Relaxed structures: TiTa4Mo5

Films of TiTa4Mo5 were cut with (110) or (101) faces. Each has the bulk's composition, and bare surfaces. Indices refer to the conventional cell of the ordered crystal (P4/mmm). On the cubic axes of the simpler crystal in which Ti and Ta aren't told apart, (110) is of the type {110} and (101) is of the type {510}. The in-plane lattice was held at the bulk's, and all atoms relaxed.

The (101) surface of TiTa4Mo5 (P4/mmm), 9.4 Å film, relaxed in r2SCAN:
30
Lattice="16.3137 0 0 0 3.2077 0 0 0 21.7631" pbc="T T F"
Mo 1.843 1.604 6.647
Ta 9.296 0 6.658
Mo 4.207 1.604 7.067
Ta 12.633 0 7.283
Mo 7.487 1.604 7.67
Ti 15.878 0 7.761
Mo 10.643 1.604 8.309
Ta 2.537 0 8.578
Ta 5.634 0 8.92
Mo 13.849 1.604 8.903
Ta 8.751 0 9.635
Mo 0.603 1.604 9.607
Ta 11.943 0 10.195
Mo 3.806 1.604 10.3
Ti 15.049 0 10.882
Mo 6.893 1.604 10.882
Mo 9.979 1.604 11.463
Ta 1.842 0 11.568
Ta 5.034 0 12.128
Mo 13.182 1.604 12.156
Ta 8.152 0 12.843
Mo 16.25 1.604 12.86
Ta 11.248 0 13.185
Mo 3.142 1.604 13.454
Ti 14.221 0 14.002
Mo 6.298 1.604 14.093
Ta 1.152 0 14.48
Mo 9.578 1.604 14.696
Ta 4.489 0 15.105
Mo 11.943 1.604 15.116

The (101) surface of TiTa4Mo5 (P4/mmm), 9.4 Å film, relaxed in PBEsol:
30
Lattice="16.1958 0 0 0 3.1865 0 0 0 21.7631" pbc="T T F"
Ta 9.236 0 6.673
Mo 1.802 1.593 6.68
Mo 4.179 1.593 7.094
Ta 12.546 0 7.297
Mo 7.437 1.593 7.692
Ti 15.76 0 7.767
Mo 10.571 1.593 8.331
Ta 2.516 0 8.593
Ta 5.596 0 8.938
Mo 13.758 1.593 8.923
Ta 8.692 0 9.633
Mo 0.588 1.593 9.613
Ta 11.864 0 10.198
Mo 3.778 1.593 10.303
Ti 14.941 0 10.882
Mo 6.843 1.593 10.882
Mo 9.908 1.593 11.46
Ta 1.821 0 11.565
Ta 4.993 0 12.13
Mo 13.098 1.593 12.15
Ta 8.089 0 12.825
Mo 16.124 1.593 12.84
Ta 11.17 0 13.17
Mo 3.114 1.593 13.432
Ti 14.122 0 13.996
Mo 6.248 1.593 14.071
Ta 1.139 0 14.466
Mo 9.506 1.593 14.669
Ta 4.45 0 15.09
Mo 11.884 1.593 15.083
